Crystal record: SrY2S3 (P-3m1)

The starting structure is a calculated one from the Open Quantum Materials Database.

Method
Structure relaxed by r2SCAN in our DFT code. Relaxed separately: PBEsol (our DFT code) and the machine-learned potential SevenNet-l3i5.

Computing times, on virtual CPUs of a shared AMD EPYC server
Method | k-points | One run
r2SCAN (our DFT code) | 11×11×4 | 32 s on 1 CPU
r2SCAN (VASP) | 11×11×4 | not given
PBEsol (our DFT code) | 11×11×4 | 17 s on 1 CPU
MS-B86bl (VASP) | 11×11×4 | not given
r2SCAN+SOC (our DFT code) | 11×11×4 | 66 s on 1 CPU
HSE06 (our DFT code) | 10×10×4 | 45 s on 6 CPUs
SevenNet-l3i5 | n/a | under 1 s on 1 CPU
One run is the wall time to compute the 6-atom cell from scratch, at fixed geometry with those k-points, plus any analysis of its bands, orbitals and charges, which differs between methods.

The formation energy's elemental references include the S8 molecule. The density of states is a broadened average over interpolated bands, and can be 20% or more from the value at the Fermi level itself.

Structure
Trigonal, P-3m1 (No. 164), with a = 4.005 Å, c = 9.890 Å
S 1b (0, 0, 1/2), 2d (1/3, 2/3, 0.185)
Sr 1a (0, 0, 0)
Y 2d (2/3, 1/3, 0.349)

Properties
Property | r2SCAN | PBEsol | SevenNet-l3i5
Formation energy (eV/atom) | −2.351 | −2.166 | −2.032
Volume per atom (Å³) | 22.89 | 22.04 | 23.08
Bulk modulus (GPa) | n/a | 83 | 75
Density of states at E_F (states/eV per atom) | 0.32 | 0.33 | n/a
Shear modulus (GPa) | n/a | 46 | 32
Debye temperature from elasticity (K) | n/a | 375 | 319
Highest phonon at Γ (cm⁻¹) | n/a | 311 | 277

It has no band gap in r2SCAN, and the states at the Fermi level are mainly Y d. It has none in HSE06 either.

Stability
At 0 K, PBEsol finds no imaginary vibration at the zone centre.